Relaxed structures: PtAg

The amount of Ni in PtAg was varied, by putting it in place of one Pt atom in cells of 36, 24 and 16 atoms. In each cell the atoms and the lattice relaxed.

Ni substituting for Pt in PtAg (P-6m2), 5.56% Ni, relaxed in PBE (VASP):
{"group": "P-6m2", "cell": {"a": 8.39, "c": 9.645}, "sites": [["Ag", "6n", 0.1104, 0.2207, 0.2468], ["Ag", "6n", 0.1109, 0.5555, 0.2494], ["Ag", "6n", 0.4442, 0.2221, 0.2498], ["Ni", "1a", 0, 0, 0], ["Pt", "1b", 0, 0, 0.5], ["Pt", "1c", "1/3", "2/3", 0], ["Pt", "1d", "1/3", "2/3", 0.5], ["Pt", "1e", "2/3", "1/3", 0], ["Pt", "1f", "2/3", "1/3", 0.5], ["Pt", "6l", 0.3303, 0.0002, 0], ["Pt", "6m", 0.0003, 0.333, 0.5]]}

Ni substituting for Pt in PtAg (P-6m2), 8.33% Ni, relaxed in PBE (VASP):
{"group": "R32", "cell": {"a": 9.691, "c": 14.407}, "sites": [["Ag", "9e", 0, 0.1669, 0.5], ["Ag", "9e", 0, 0.6667, 0.5], ["Ag", "18f", 0.0003, 0.1659, 0.8351], ["Ni", "3a", 0, 0, 0], ["Pt", "6c", 0, 0, 0.3326], ["Pt", "9d", 0, 0.4998, 0], ["Pt", "18f", 0.0038, 0.502, 0.6665]]}

Ni substituting for Pt in PtAg (P-6m2), 12.5% Ni, relaxed in PBE (VASP):
{"group": "Fmm2", "cell": {"a": 9.596, "b": 11.182, "c": 9.66}, "sites": [["Ag", "8b", 0.25, 0.25, 0.1246], ["Ag", "8d", 0.2471, 0, 0.6259], ["Ag", "16e", 0.2473, 0.1243, 0.8744], ["Ni", "4a", 0, 0, 0.7919], ["Pt", "4a", 0, 0, 0.2919], ["Pt", "8c", 0, 0.1237, 0.039], ["Pt", "8c", 0, 0.1243, 0.5446], ["Pt", "8c", 0, 0.2488, 0.7918]]}
